Relaxed structures from a DFT study of As on Se's site in ZnSe (F-43m)

They can include metastable forms and reference structures, such as a clean host or a free molecule. Learned potentials proposed many of the starting structures, and made any amorphous part.

A periodic cell (AsSe26Zn27, charge -1), relaxed in DD-RSH-CAM:
54
Lattice="-8.4998 0 8.4998 0 8.4998 8.4998 -8.4998 8.4998 0" pbc="T T T"
Zn -5.664 2.841 2.833
Zn -8.504 5.686 2.838
Zn -11.314 8.499 2.837
Se -4.248 4.253 4.25
Se -7.073 7.076 4.255
Se -9.926 9.922 4.262
Zn -8.502 8.498 5.649
Zn -8.498 2.838 5.688
Zn -2.831 2.838 5.665
Zn -11.33 5.666 5.666
Zn -5.674 5.675 5.664
Zn -14.16 8.499 5.68
Se -7.065 4.256 7.075
Se -9.91 7.077 7.086
Se -4.245 7.083 7.08
Se -12.734 9.922 7.069
Se -7.083 9.914 7.08
Se -9.913 12.753 7.083
Zn -11.31 2.838 8.498
Zn -8.497 5.648 8.499
Zn -14.159 5.686 8.493
Zn -2.83 5.676 8.505
Zn -11.346 8.499 8.494
Zn -5.662 8.504 8.496
Zn -14.207 11.288 8.543
Zn -8.499 11.34 8.498
Zn -16.945 8.553 8.551
Se -9.922 4.257 9.93
Se -12.739 7.074 9.923
Se -7.079 7.08 9.916
As -15.581 9.927 9.915
Se -9.916 9.914 9.914
Se -4.245 9.914 9.919
Se -12.737 12.758 9.902
Se -7.081 12.754 9.916
Se -9.92 15.574 9.909
Zn -11.331 5.675 11.325
Zn -8.499 8.504 11.334
Zn -14.216 8.553 11.278
Zn -16.953 11.289 11.288
Zn -11.351 11.339 11.333
Zn -14.164 14.149 11.332
Se -9.912 12.74 12.749
Se -12.749 15.577 12.747
Se -9.916 7.085 12.752
Se -12.742 9.903 12.752
Se -7.078 9.915 12.752
Se -15.593 12.758 12.759
Zn -14.162 11.338 14.144
Zn -8.49 5.676 14.165
Zn -11.331 8.52 14.165
Se -9.917 9.902 15.579
Se -12.747 12.741 15.584
Se -15.587 15.574 15.575

A periodic cell (AsSe26Zn27, net moment 1 μB), relaxed in DD-RSH-CAM:
54
Lattice="-8.4998 0 8.4998 0 8.4998 8.4998 -8.4998 8.4998 0" pbc="T T T"
Zn -2.816 0.004 2.815
Zn -8.5 5.663 2.836
Zn -2.832 5.665 2.84
Zn -5.673 8.492 2.836
Se -4.245 4.228 4.248
Se -9.868 9.93 4.207
Se -7.078 7.055 4.263
Zn -5.677 0.005 5.677
Zn -2.831 2.832 5.665
Zn -11.329 5.672 5.668
Zn -5.653 5.664 5.663
Zn -0.01 5.663 5.665
Zn -8.481 8.502 5.655
Zn -2.832 8.492 5.663
Se -7.109 4.273 7.066
Se -9.927 7.114 7.072
Se -4.25 7.072 7.085
Se -12.79 9.932 7.128
Se -7.077 9.912 7.082
Se -9.913 12.726 7.083
Zn -5.713 2.942 8.542
Zn -14.157 5.664 8.496
Zn -8.51 5.704 8.486
Zn -2.83 5.663 8.488
Zn -11.345 8.504 8.516
Zn -5.661 8.502 8.497
Zn -8.491 11.328 8.505
Se -9.923 4.268 9.89
Se -12.738 7.06 9.923
Se -7.079 7.085 9.917
As -15.579 9.836 9.914
Se -9.915 9.912 9.918
Se -4.245 9.915 9.914
Se -7.079 12.747 9.914
Se -12.732 12.77 9.947
Se -9.923 15.556 9.911
Zn -8.447 2.941 11.296
Zn -5.647 5.706 11.347
Zn -8.499 8.503 11.335
Zn -11.334 11.321 11.348
Zn -5.67 11.33 11.326
Se -9.911 7.072 12.745
Se -12.736 9.896 12.76
Se -7.082 9.913 12.752
Se -9.92 12.745 12.752
Se -15.545 12.773 12.768
Se -12.728 15.612 12.764
Zn -14.145 11.321 14.165
Zn -8.513 11.326 14.166
Se -9.924 9.897 15.568
Se -12.741 12.744 15.579
Se -15.58 15.552 15.566
Zn -11.325 11.323 16.983
Zn -16.99 16.992 16.993

A periodic cell (AsSe26Zn27, charge +1, net moment 2 μB), relaxed in DD-RSH-CAM:
54
Lattice="-8.4998 0 8.4998 0 8.4998 8.4998 -8.4998 8.4998 0" pbc="T T T"
Zn -5.677 5.689 0.022
Zn -8.474 5.689 2.819
Zn -2.832 5.665 2.844
Zn -0.108 2.93 2.92
Se -4.245 4.237 4.249
Se -7.058 7.086 4.255
Se -9.911 9.878 4.25
Zn -2.829 2.859 5.667
Zn -11.33 5.669 5.666
Zn -5.65 5.664 5.665
Zn -0.007 5.665 5.67
Zn -8.473 8.483 5.688
Zn -2.828 8.457 5.669
Zn -5.653 11.329 5.697
Se -7.109 4.243 7.069
Se -9.913 7.079 7.087
Se -4.249 7.065 7.094
Se -12.747 9.878 7.083
Se -7.079 9.912 7.087
Se -9.909 12.738 7.087
Zn -5.587 2.928 8.38
Zn -8.493 5.684 8.503
Zn -2.824 5.666 8.49
Zn -11.311 8.486 8.525
Zn -5.666 8.502 8.501
Zn -8.488 11.33 8.508
Zn -2.87 11.339 8.487
Se -9.921 4.239 9.889
Se -12.748 7.091 9.941
Se -7.08 7.08 9.915
As -15.553 9.821 9.941
Se -9.909 9.912 9.917
Se -4.249 9.913 9.915
Se -12.753 12.724 9.931
Se -7.079 12.752 9.917
Se -9.899 15.604 9.9
Zn -5.673 5.677 11.323
Zn -8.495 8.502 11.33
Zn -2.855 8.489 11.314
Zn -11.303 11.328 11.341
Zn -5.67 11.332 11.325
Zn -14.072 8.517 11.437
Se -9.904 7.065 12.745
Se -7.081 9.913 12.746
Se -15.561 12.727 12.748
Se -9.905 12.783 12.725
Se -12.752 15.569 12.741
Se -12.697 9.934 12.8
Zn -5.68 8.487 14.138
Zn -8.51 11.34 14.124
Se -9.961 9.952 15.534
Se -12.768 12.783 15.594
Se -15.593 15.599 15.591
Zn -8.596 8.537 16.888
